Crystal record: ZnIn3AsS4 (P1)

This crystal was modelled from ZnIn3AsSe4 (P1) by replacing Se by S.

The DFT code relaxed the cell in r2SCAN, with the DFT code's soft PAW datasets, plane waves to 500 eV, Gaussian smearing of 0.02 eV. A copy was also relaxed with the hybrid HSE06 and PBEsol.

Computing times, on virtual CPUs of a shared AMD EPYC server
Method | k-points | One run
r2SCAN | 5×4×4 | 1.8 min on 1 CPU
PBEsol | 5×4×4 | 66 s on 1 CPU
r2SCAN+D4 | 5×4×4 | 62 s on 1 CPU
HSE06 | 3×3×3 | 98 s on 1 CPU
HISS | 3×3×3 | 1.8 min on 1 CPU
One run is the wall time to compute the 9-atom cell from scratch, at fixed geometry with those k-points, plus any analysis of its bands, orbitals and charges, which differs between methods. Semilocal runs correct the energies, forces and stresses of HSE06 and HISS for a coarse k-mesh, and a single run's time leaves them out.

The formation energy's elemental references include the S8 molecule. The HSE06 k-mesh is coarse, which can put its gap about 0.05 eV off.

Property | r2SCAN | HSE06 | PBEsol
Band gap (eV) | 1.67 | 2.16 | 1.17
Formation energy (eV/atom) | −0.721 | −0.663 | −0.531
Volume per atom (Å³) | 25.69 | 26.06 | 24.98
Mean static permittivity | 9.9 | n/a | n/a
Bulk modulus (GPa) | n/a | 32 | 30
Harmonic-mean electron mass (m_e) | 0.177 | 0.185 | 0.140

In r2SCAN the gap is direct; the valence edge is mainly S p and As p.

At 0 K, r2SCAN finds no imaginary vibration at the zone centre.

The crystal is triclinic (P1). Its primitive cell in JSON:
{"lattice_angstrom": [[5.7152, -0.0152, 0.0028], [2.8328, 6.3303, 0.0143], [2.849, 0.048, 6.3853]], "species": ["Zn", "As", "S", "S", "S", "S", "In", "In", "In"], "fractional": [[0.9862, 0.0103, 0.0006], [0.4353, 0.7159, 0.9052], [0.0582, 0.275, 0.1116], [0.2741, 0.4796, 0.4945], [0.6695, 0.9091, 0.2961], [0.8763, 0.101, 0.6997], [0.4081, 0.3829, 0.8114], [0.6282, 0.5978, 0.2009], [0.8294, 0.7966, 0.5943]]}